Relaxed structures: MgPtIn

In MgPtIn, every Pt atom was replaced by Cu, Ag or Au. Each began in the structure of MgPtIn, and the atoms and the lattice relaxed within its symmetry.

MgPtIn (F-43m), relaxed in LDA (GPAW):
{"group": "F-43m", "cell": {"a": 6.225}, "sites": [["In", "4b", 0, 0, 0.5], ["Mg", "4a", 0, 0, 0], ["Pt", "4c", 0.25, 0.25, 0.25]]}

MgPtIn (F-43m), relaxed in optPBE-vdW (VASP):
{"group": "F-43m", "cell": {"a": 6.394}, "sites": [["In", "4b", 0, 0, 0.5], ["Mg", "4a", 0, 0, 0], ["Pt", "4c", 0.25, 0.25, 0.25]]}

MgPtIn (F-43m), relaxed in LAK (VASP):
{"group": "F-43m", "cell": {"a": 6.402}, "sites": [["In", "4b", 0, 0, 0.5], ["Mg", "4a", 0, 0, 0], ["Pt", "4c", 0.25, 0.25, 0.25]]}

MgCuIn (F-43m), relaxed in PBEsol (VASP):
{"group": "F-43m", "cell": {"a": 6.184}, "sites": [["Cu", "4c", 0.25, 0.25, 0.25], ["In", "4b", 0, 0, 0.5], ["Mg", "4a", 0, 0, 0]]}

MgCuIn (F-43m), relaxed in LDA (GPAW):
{"group": "F-43m", "cell": {"a": 6.091}, "sites": [["Cu", "4c", 0.25, 0.25, 0.25], ["In", "4b", 0, 0, 0.5], ["Mg", "4a", 0, 0, 0]]}

MgCuIn (F-43m), relaxed in optPBE-vdW (VASP):
{"group": "F-43m", "cell": {"a": 6.3}, "sites": [["Cu", "4c", 0.25, 0.25, 0.25], ["In", "4b", 0, 0, 0.5], ["Mg", "4a", 0, 0, 0]]}

MgCuIn (F-43m), relaxed in LAK (VASP):
{"group": "F-43m", "cell": {"a": 6.328}, "sites": [["Cu", "4c", 0.25, 0.25, 0.25], ["In", "4b", 0, 0, 0.5], ["Mg", "4a", 0, 0, 0]]}

MgAgIn (F-43m), relaxed in PBEsol (VASP):
{"group": "F-43m", "cell": {"a": 6.455}, "sites": [["Ag", "4c", 0.25, 0.25, 0.25], ["In", "4b", 0, 0, 0.5], ["Mg", "4a", 0, 0, 0]]}

MgAgIn (F-43m), relaxed in LDA (GPAW):
{"group": "F-43m", "cell": {"a": 6.363}, "sites": [["Ag", "4c", 0.25, 0.25, 0.25], ["In", "4b", 0, 0, 0.5], ["Mg", "4a", 0, 0, 0]]}

MgAgIn (F-43m), relaxed in optPBE-vdW (VASP):
{"group": "F-43m", "cell": {"a": 6.585}, "sites": [["Ag", "4c", 0.25, 0.25, 0.25], ["In", "4b", 0, 0, 0.5], ["Mg", "4a", 0, 0, 0]]}

MgAgIn (F-43m), relaxed in LAK (VASP):
{"group": "F-43m", "cell": {"a": 6.66}, "sites": [["Ag", "4c", 0.25, 0.25, 0.25], ["In", "4b", 0, 0, 0.5], ["Mg", "4a", 0, 0, 0]]}

MgAuIn (F-43m), relaxed in LDA (GPAW):
{"group": "F-43m", "cell": {"a": 6.351}, "sites": [["Au", "4c", 0.25, 0.25, 0.25], ["In", "4b", 0, 0, 0.5], ["Mg", "4a", 0, 0, 0]]}

MgAuIn (F-43m), relaxed in optPBE-vdW (VASP):
{"group": "F-43m", "cell": {"a": 6.54}, "sites": [["Au", "4c", 0.25, 0.25, 0.25], ["In", "4b", 0, 0, 0.5], ["Mg", "4a", 0, 0, 0]]}

MgAuIn (F-43m), relaxed in LAK (VASP):
{"group": "F-43m", "cell": {"a": 6.557}, "sites": [["Au", "4c", 0.25, 0.25, 0.25], ["In", "4b", 0, 0, 0.5], ["Mg", "4a", 0, 0, 0]]}

MgAuIn (F-43m), held on the lattice of MgPtIn, relaxed in r2SCAN (VASP):
{"group": "F-43m", "cell": {"a": 6.317}, "sites": [["Au", "4c", 0.25, 0.25, 0.25], ["In", "4b", 0, 0, 0.5], ["Mg", "4a", 0, 0, 0]]}

MgAuIn (F-43m), held on the lattice of MgPtIn, relaxed in PBEsol (VASP):
{"group": "F-43m", "cell": {"a": 6.294}, "sites": [["Au", "4c", 0.25, 0.25, 0.25], ["In", "4b", 0, 0, 0.5], ["Mg", "4a", 0, 0, 0]]}

MgAuIn (F-43m), held on the lattice of MgPtIn, relaxed in LDA (GPAW):
{"group": "F-43m", "cell": {"a": 6.225}, "sites": [["Au", "4c", 0.25, 0.25, 0.25], ["In", "4b", 0, 0, 0.5], ["Mg", "4a", 0, 0, 0]]}

MgAuIn (F-43m), held on the lattice of MgPtIn, relaxed in optPBE-vdW (VASP):
{"group": "F-43m", "cell": {"a": 6.394}, "sites": [["Au", "4c", 0.25, 0.25, 0.25], ["In", "4b", 0, 0, 0.5], ["Mg", "4a", 0, 0, 0]]}

MgAuIn (F-43m), held on the lattice of MgPtIn, relaxed in LAK (VASP):
{"group": "F-43m", "cell": {"a": 6.402}, "sites": [["Au", "4c", 0.25, 0.25, 0.25], ["In", "4b", 0, 0, 0.5], ["Mg", "4a", 0, 0, 0]]}
